Computed properties of C4I4S3 (P-1)

C4I4S3 was derived from C4Cl4S3 (P-1) by replacing Cl by I.

The geometry is from rVV10 (our DFT code, 420 eV cutoff) under symmetry constraints. Single-point runs followed with the hybrid HSE06+D3(BJ) (VASP).

Computing times, on virtual CPUs of a shared Intel Xeon server
Method | k-points | One run
rVV10 (our DFT code) | 3×3×3 | 1.7 min on 2 CPUs
DD-RSH-CAM (VASP) | 2×2×2 | not given
HSE06+D3(BJ) (VASP) | 2×2×2 | not given
One run is the wall time to compute the 22-atom cell from scratch, at fixed geometry with those k-points, plus any analysis of its bands, orbitals and charges, which differs between methods. One run of DD-RSH-CAM (VASP) leaves out the run for its permittivity.

Spin-orbit coupling is left out of the properties listed below, though the crystal holds I. The formation energy's elemental references include diamond-cubic C, the I2 molecule and the S8 molecule.

Triclinic, P-1 (No. 2), with a = 7.897 Å, b = 8.584 Å, c = 9.434 Å, α = 110.9°, β = 98.9°, γ = 97.7°
C 2i (0.267, 0.062, 0.201), 2i (0.340, 0.186, 0.153), 2i (0.324, 0.121, 0.985), 2i (0.759, 0.049, 0.086)
S 2i (0.181, 0.868, 0.046), 2i (0.456, 0.386, 0.283), 2i (0.590, 0.761, 0.115)
I 2i (0.268, 0.086, 0.429), 2i (0.233, 0.578, 0.294), 2i (0.163, 0.380, 0.826), 2i (0.798, 0.208, 0.322)

Method | Band gap (eV) | Formation energy (eV/atom) | Volume per atom (Å³) | Harmonic-mean hole mass (m_e)
rVV10 | 0.77 | 0.065 | 26.27 | 1.53
HSE06+D3(BJ) | 1.64 | n/a | n/a | n/a

In rVV10 the valence edge is mainly I p and S p; the conduction edge is mainly S p and I p. Local-orbital PBEsol+D3(BJ) in the program SIESTA disagrees on the volume per atom, giving 23.15 Å³. LDA in the program GPAW disagrees on the harmonic-mean hole mass, giving 2.11 m_e. rVV10 in the program VASP has no result, as its relaxation didn't settle in 14 steps. OptPBE-vdW in the program VASP has no result, as it relaxes the crystal to another structure.

At 0 K, rVV10 finds almost no stiffness against one strain. In rVV10 it is unstable against its elements.